Relaxed structures: HgTeSe2

In HgTeSe2, every Hg atom was replaced by Zn or Cd. Each began in the structure of HgTeSe2, and the atoms and the lattice relaxed within its symmetry.

HgTeSe2 (C2/m), relaxed in rev-vdW-DF2 (VASP) (doubtful):
{"group": "C2/m", "cell": {"a": 7.736, "b": 4.019, "c": 7.466, "beta": 108.49}, "sites": [["Hg", "2a", 0, 0, 0], ["Se", "4i", 0.1803, 0, 0.7615], ["Te", "2d", 0, 0.5, 0.5]]}

HgTeSe2 (C2/m), relaxed in LDA (Quantum ESPRESSO):
{"group": "C2/m", "cell": {"a": 7.434, "b": 3.969, "c": 7.317, "beta": 109.69}, "sites": [["Hg", "2a", 0, 0, 0], ["Se", "4i", 0.1868, 0, 0.7658], ["Te", "2d", 0, 0.5, 0.5]]}

HgTeSe2 (C2/m), relaxed in vdW-DF3-opt2 (Quantum ESPRESSO):
{"group": "C2/m", "cell": {"a": 7.756, "b": 4.015, "c": 7.442, "beta": 108.19}, "sites": [["Hg", "2a", 0, 0, 0], ["Se", "4i", 0.1791, 0, 0.7613], ["Te", "2d", 0, 0.5, 0.5]]}

HgTeSe2 (C2/m), relaxed in optB88-vdW (SIESTA):
{"group": "C2/m", "cell": {"a": 7.774, "b": 4.125, "c": 7.648, "beta": 110.96}, "sites": [["Hg", "2a", 0, 0, 0], ["Se", "4i", 0.1836, 0, 0.7673], ["Te", "2d", 0, 0.5, 0.5]]}

ZnTeSe2 (C2/m), unstable to distortion according to a learned potential, relaxed in vdW-DF3-opt2 (Quantum ESPRESSO):
{"group": "C2/m", "cell": {"a": 7.02, "b": 3.99, "c": 7.576, "beta": 116.1}, "sites": [["Se", "4i", 0.1852, 0, 0.7932], ["Te", "2d", 0, 0.5, 0.5], ["Zn", "2a", 0, 0, 0]]}

ZnTeSe2 (C2/m), unstable to distortion according to a learned potential, relaxed in r2SCAN+D3(BJ) (VASP):
{"group": "C2/m", "cell": {"a": 7.013, "b": 3.94, "c": 7.612, "beta": 117.14}, "sites": [["Se", "4i", 0.1818, 0, 0.7941], ["Te", "2d", 0, 0.5, 0.5], ["Zn", "2a", 0, 0, 0]]}

CdTeSe2 (C2/m), relaxed in LDA (Quantum ESPRESSO):
{"group": "C2/m", "cell": {"a": 7.282, "b": 3.962, "c": 7.769, "beta": 117.8}, "sites": [["Cd", "2a", 0, 0, 0], ["Se", "4i", 0.0968, 0.5, 0.7826], ["Te", "2c", 0, 0, 0.5]]}

CdTeSe2 (C2/m), relaxed in vdW-DF3-opt2 (Quantum ESPRESSO):
{"group": "C2/m", "cell": {"a": 7.47, "b": 4.034, "c": 7.898, "beta": 117.39}, "sites": [["Cd", "2a", 0, 0, 0], ["Se", "4i", 0.1831, 0, 0.7803], ["Te", "2d", 0, 0.5, 0.5]]}

CdTeSe2 (C2/m), relaxed in r2SCAN+D3(BJ) (VASP):
{"group": "C2/m", "cell": {"a": 7.466, "b": 3.977, "c": 7.863, "beta": 117.22}, "sites": [["Cd", "2a", 0, 0, 0], ["Se", "4i", 0.1029, 0.5, 0.782], ["Te", "2c", 0, 0, 0.5]]}

CdTeSe2 (C2/m), relaxed in optB88-vdW (SIESTA):
{"group": "C2/m", "cell": {"a": 7.572, "b": 4.109, "c": 8.061, "beta": 117.88}, "sites": [["Cd", "2a", 0, 0, 0], ["Se", "4i", 0.0984, 0.5, 0.7826], ["Te", "2c", 0, 0, 0.5]]}

ZnTeSe2 (C2/m), held on the lattice of HgTeSe2, relaxed in rev-vdW-DF2 (VASP) (doubtful):
{"group": "C2/m", "cell": {"a": 7.732, "b": 4.022, "c": 7.462, "beta": 108.52}, "sites": [["Se", "4i", 0.1654, 0, 0.7779], ["Te", "2d", 0, 0.5, 0.5], ["Zn", "2a", 0, 0, 0]]}

ZnTeSe2 (C2/m), held on the lattice of HgTeSe2, relaxed in vdW-DF3-opt2 (Quantum ESPRESSO):
{"group": "C2/m", "cell": {"a": 7.753, "b": 4.018, "c": 7.439, "beta": 108.21}, "sites": [["Se", "4i", 0.1643, 0, 0.7778], ["Te", "2d", 0, 0.5, 0.5], ["Zn", "2a", 0, 0, 0]]}

ZnTeSe2 (C2/m), held on the lattice of HgTeSe2, relaxed in r2SCAN+D3(BJ) (VASP):
{"group": "C2/m", "cell": {"a": 7.83, "b": 3.982, "c": 7.467, "beta": 109.03}, "sites": [["Se", "4i", 0.1571, 0, 0.7792], ["Te", "2d", 0, 0.5, 0.5], ["Zn", "2a", 0, 0, 0]]}
